Relaxed structures: V2MoB6

One point defect at a time was put into V2MoB6: V vacancy; Mo vacancy. The perfect cell has 54 atoms. Its lattice was held, and the atoms relaxed.

V2MoB6 (P6/mmm), relaxed in r2SCAN+SOC:
{"group": "P6/mmm", "cell": {"a": 5.23, "c": 3.079}, "sites": [["B", "6k", 0, 0.3373, 0.5], ["Mo", "1a", 0, 0, 0], ["V", "2c", "1/3", "2/3", 0]]}

A neutral V vacancy in V2MoB6 (P6/mmm), 54-atom cell, relaxed in r2SCAN:
{"group": "R32", "cell": {"a": 9.057, "c": 18.473}, "sites": [["B", "18f", 0.1078, 0.2188, 0.581], ["B", "18f", 0.1078, 0.2189, 0.4188], ["B", "18f", 0.1082, 0.2209, 0.7492], ["B", "18f", 0.1082, 0.2209, 0.9174], ["B", "18f", 0.1091, 0.2219, 0.0834], ["B", "18f", 0.1091, 0.222, 0.2502], ["Mo", "9d", 0, 0.6667, 0], ["Mo", "9e", 0, 0.6665, 0.5], ["V", "3a", 0, 0, 0], ["V", "6c", 0, 0, 0.1674], ["V", "6c", 0, 0, 0.3346], ["V", "9d", 0, 0.333, 0], ["V", "9e", 0, 0.3339, 0.5]]}

A neutral V vacancy in V2MoB6 (P6/mmm), 54-atom cell, relaxed in PBEsol:
{"group": "R32", "cell": {"a": 9.041, "c": 18.324}, "sites": [["B", "18f", 0.1079, 0.219, 0.5809], ["B", "18f", 0.1079, 0.2191, 0.419], ["B", "18f", 0.1083, 0.2209, 0.7491], ["B", "18f", 0.1083, 0.2209, 0.9174], ["B", "18f", 0.1092, 0.2219, 0.2503], ["B", "18f", 0.1092, 0.2219, 0.0834], ["Mo", "9d", 0, 0.6666, 0], ["Mo", "9e", 0, 0.6662, 0.5], ["V", "3a", 0, 0, 0], ["V", "6c", 0, 0, 0.1674], ["V", "6c", 0, 0, 0.3348], ["V", "9d", 0, 0.3332, 0], ["V", "9e", 0, 0.3342, 0.5]]}

A neutral V vacancy in V2MoB6 (P6/mmm), 54-atom cell, relaxed in r2SCAN+SOC:
{"group": "R32", "cell": {"a": 9.058, "c": 18.472}, "sites": [["B", "18f", 0.1078, 0.2188, 0.581], ["B", "18f", 0.1078, 0.2189, 0.4189], ["B", "18f", 0.1082, 0.2209, 0.7492], ["B", "18f", 0.1082, 0.2209, 0.9174], ["B", "18f", 0.1091, 0.2219, 0.0834], ["B", "18f", 0.1091, 0.222, 0.2502], ["Mo", "9d", 0, 0.6668, 0], ["Mo", "9e", 0, 0.6665, 0.5], ["V", "3a", 0, 0, 0], ["V", "6c", 0, 0, 0.1674], ["V", "6c", 0, 0, 0.3345], ["V", "9d", 0, 0.333, 0], ["V", "9e", 0, 0.3339, 0.5]]}

A neutral Mo vacancy in V2MoB6 (P6/mmm), 54-atom cell, relaxed in r2SCAN:
{"group": "R-3m", "cell": {"a": 9.057, "c": 18.473}, "sites": [["B", "18h", 0.1066, 0.5533, 0.2502], ["B", "18h", 0.1067, 0.5533, 0.4172], ["B", "18h", 0.1086, 0.5543, 0.0841], ["B", "18h", 0.1087, 0.5543, 0.9155], ["B", "18h", 0.1102, 0.2204, 0.0791], ["B", "18h", 0.1103, 0.2206, 0.9209], ["Mo", "3b", 0, 0, 0.5], ["Mo", "6c", 0, 0, 0.1657], ["Mo", "6c", 0, 0, 0.3326], ["V", "18f", 0, 0.334, 0], ["V", "18g", 0, 0.3331, 0.5]]}

A neutral Mo vacancy in V2MoB6 (P6/mmm), 54-atom cell, relaxed in PBEsol:
{"group": "R-3m", "cell": {"a": 9.041, "c": 18.324}, "sites": [["B", "18h", 0.1067, 0.5534, 0.2502], ["B", "18h", 0.107, 0.5535, 0.4172], ["B", "18h", 0.1086, 0.5543, 0.0841], ["B", "18h", 0.1089, 0.5544, 0.9154], ["B", "18h", 0.1102, 0.2205, 0.0788], ["B", "18h", 0.1104, 0.2208, 0.9212], ["Mo", "3b", 0, 0, 0.5], ["Mo", "6c", 0, 0, 0.1651], ["Mo", "6c", 0, 0, 0.3327], ["V", "18f", 0, 0.3345, 0], ["V", "18g", 0, 0.3334, 0.5]]}

A neutral Mo vacancy in V2MoB6 (P6/mmm), 54-atom cell, relaxed in r2SCAN+SOC:
{"group": "R-3m", "cell": {"a": 9.058, "c": 18.472}, "sites": [["B", "18h", 0.1066, 0.5533, 0.2502], ["B", "18h", 0.1067, 0.5533, 0.4172], ["B", "18h", 0.1086, 0.5543, 0.0841], ["B", "18h", 0.1087, 0.5543, 0.9155], ["B", "18h", 0.1102, 0.2204, 0.0791], ["B", "18h", 0.1103, 0.2206, 0.9209], ["Mo", "3b", 0, 0, 0.5], ["Mo", "6c", 0, 0, 0.1658], ["Mo", "6c", 0, 0, 0.3326], ["V", "18f", 0, 0.334, 0], ["V", "18g", 0, 0.3331, 0.5]]}
